Ta6CuP2 (P-62m)

Ta6CuP2 was built from Zr6CuP2 (P-62m) by replacing Zr by Ta.

We optimised the atoms and lattice with plane-wave PBEsol in our DFT code, keeping the symmetry. For comparison we relaxed it with the hybrid HSE06 (our DFT code), the machine-learned potential PET-MAD-S 1.6 and LDA (GPAW).

Computing times, on virtual CPUs of a shared AMD EPYC server
Method | k-points | One run
PBEsol (our DFT code) | 5×5×9 | 24 s on 1 CPU
LDA (GPAW) | 5×5×9 | not given
r2SCAN (our DFT code) | 5×5×9 | 29 s on 1 CPU
TM (VASP) | 5×5×9 | not given
HSE06 (our DFT code) | 5×5×9 | 68 s on 4 CPUs
PET-MAD-S 1.6 | n/a | under 1 s on 1 CPU
One run is the wall time to compute the 9-atom cell from scratch, at fixed geometry with those k-points, plus any analysis of its bands, orbitals and charges, which differs between methods.

PBEsol: This metal's phonons change too much with the k-mesh or smearing to give. The formation energy's elemental references include orthorhombic P. HSE06 tends to make a metal's bands too wide and its moments too large, so a GGA is often nearer to measurement. The density of states is a broadened average over interpolated bands, and can be 20% or more from the value at the Fermi level itself.

The crystal is hexagonal (P-62m). Its primitive cell in fractional coordinates:
a, b, c = 6.79, 6.79, 3.502 Å; α, β, γ = 90°, 90°, 120°
P 0.3333 0.6667 0.5
P 0.6667 0.3333 0.5
Cu 0 0 0
Ta 0.4164 0 0
Ta 0.5836 0.5836 0
Ta 0 0.4164 0
Ta 0.7443 0 0.5
Ta 0.2557 0.2557 0.5
Ta 0 0.7443 0.5

At 0 K, PBEsol finds it unstable against strain.

Property | Method and value
Formation energy (eV/atom) | PBEsol gives −0.394, HSE06 gives −0.423, PET-MAD-S 1.6 gives −0.432, LDA gives −0.400
Volume per atom (Å³) | PBEsol gives 15.54, HSE06 gives 15.75, PET-MAD-S 1.6 gives 15.81, LDA gives 15.22
Density of states at E_F (states/eV per atom) | PBEsol gives 0.71, HSE06 gives 0.55, LDA gives 0.70

It has no band gap in PBEsol, and the states at the Fermi level are mainly Ta d. It has none in HSE06 either.